Trigonal MgLaPt2Zn2 from first principles

This crystal was built from MgLaAu2Zn2 (P-3m1) by replacing Au by Pt.

Structure relaxed by r2SCAN in our DFT code. Relaxed separately: the hybrid HSE06 (our DFT code), PBEsol (our DFT code) and the machine-learned potential SevenNet-0.

Computing times, on virtual CPUs of a shared AMD EPYC server
Method | k-points | One run
r2SCAN (our DFT code) | 10×10×6 | 62 s on 1 CPU
PBEsol (our DFT code) | 10×10×6 | 27 s on 1 CPU
rSCAN (VASP) | 10×10×6 | not given
HSE06 (our DFT code) | 8×8×5 | 50 s on 4 CPUs
SevenNet-0 | n/a | under 1 s on 1 CPU
One run is the wall time to compute the 6-atom cell from scratch, at fixed geometry with those k-points, plus any analysis of its bands, orbitals and charges, which differs between methods.

HSE06 tends to make a metal's bands too wide and its moments too large, so a GGA is often nearer to measurement. The density of states is a broadened average over interpolated bands, and can be 20% or more from the value at the Fermi level itself.

The crystal is trigonal (P-3m1). Its primitive cell in POSCAR format:
MgLaPt2Zn2
1.0
4.3999 0 0
-2.1999 3.8104 0
0 0 6.8858
Mg Zn La Pt
1 2 1 2
Direct
0 0 0.5
0.3333 0.6667 0.68
0.6667 0.3333 0.32
0 0 0
0.3333 0.6667 0.2896
0.6667 0.3333 0.7104

Formation energy (eV/atom): r2SCAN gives −0.859, HSE06 gives −0.879, PBEsol gives −0.750, SevenNet-0 gives −0.784
Volume per atom (Å³): r2SCAN gives 19.24, HSE06 gives 19.44, PBEsol gives 18.77, SevenNet-0 gives 19.52
Bulk modulus (GPa): HSE06 gives 97, PBEsol gives 105, SevenNet-0 gives 89
Density of states at E_F (states/eV per atom): r2SCAN gives 0.35, HSE06 gives 0.27, PBEsol gives 0.37
Shear modulus (GPa): HSE06 gives 38, PBEsol gives 37, SevenNet-0 gives 15
Debye temperature from elasticity (K): HSE06 gives 245, PBEsol gives 240, SevenNet-0 gives 158
Highest phonon at Γ (cm⁻¹): r2SCAN gives 249, HSE06 gives 246, PBEsol gives 250, SevenNet-0 gives 208

It has no band gap in r2SCAN. It has none in HSE06 either. VdW-DF2 in the program VASP disagrees on the volume per atom, giving 21.27 Å³.

At 0 K, r2SCAN finds no imaginary vibration at the zone centre.